Relaxed structures: NbRu2Al

In NbRu2Al, every Ru atom was replaced by Co or Mo. Each began in the structure of NbRu2Al, and the atoms and the lattice relaxed within its symmetry.

NbRu2Al (P4/mmm), relaxed in PBE (CP2K):
{"group": "P4/mmm", "cell": {"a": 3.125, "c": 6.116}, "sites": [["Al", "1b", 0, 0, 0.5], ["Nb", "1a", 0, 0, 0], ["Ru", "2h", 0.5, 0.5, 0.2561]]}

NbMo2Al (P4/mmm), relaxed in LDA (VASP):
{"group": "P4/mmm", "cell": {"a": 3.303, "c": 5.687}, "sites": [["Al", "1b", 0, 0, 0.5], ["Mo", "2h", 0.5, 0.5, 0.2671], ["Nb", "1a", 0, 0, 0]]}

NbMo2Al (P4/mmm), relaxed in r2SCAN (our DFT code):
{"group": "P4/mmm", "cell": {"a": 3.351, "c": 5.741}, "sites": [["Al", "1b", 0, 0, 0.5], ["Mo", "2h", 0.5, 0.5, 0.2715], ["Nb", "1a", 0, 0, 0]]}

NbMo2Al (P4/mmm), relaxed in PBE (CP2K):
{"group": "P4/mmm", "cell": {"a": 3.373, "c": 5.764}, "sites": [["Al", "1b", 0, 0, 0.5], ["Mo", "2h", 0.5, 0.5, 0.2708], ["Nb", "1a", 0, 0, 0]]}

NbCo2Al (P4/mmm), held on the lattice of NbRu2Al, spin-polarized, relaxed in r2SCAN (our DFT code):
{"group": "P4/mmm", "cell": {"a": 3.1, "c": 6.07}, "sites": [["Al", "1b", 0, 0, 0.5], ["Co", "2h", 0.5, 0.5, 0.2494], ["Nb", "1a", 0, 0, 0]]}

NbCo2Al (P4/mmm), held on the lattice of NbRu2Al, spin-polarized, relaxed in PBE (CP2K):
{"group": "P4/mmm", "cell": {"a": 3.125, "c": 6.116}, "sites": [["Al", "1b", 0, 0, 0.5], ["Co", "2h", 0.5, 0.5, 0.249], ["Nb", "1a", 0, 0, 0]]}
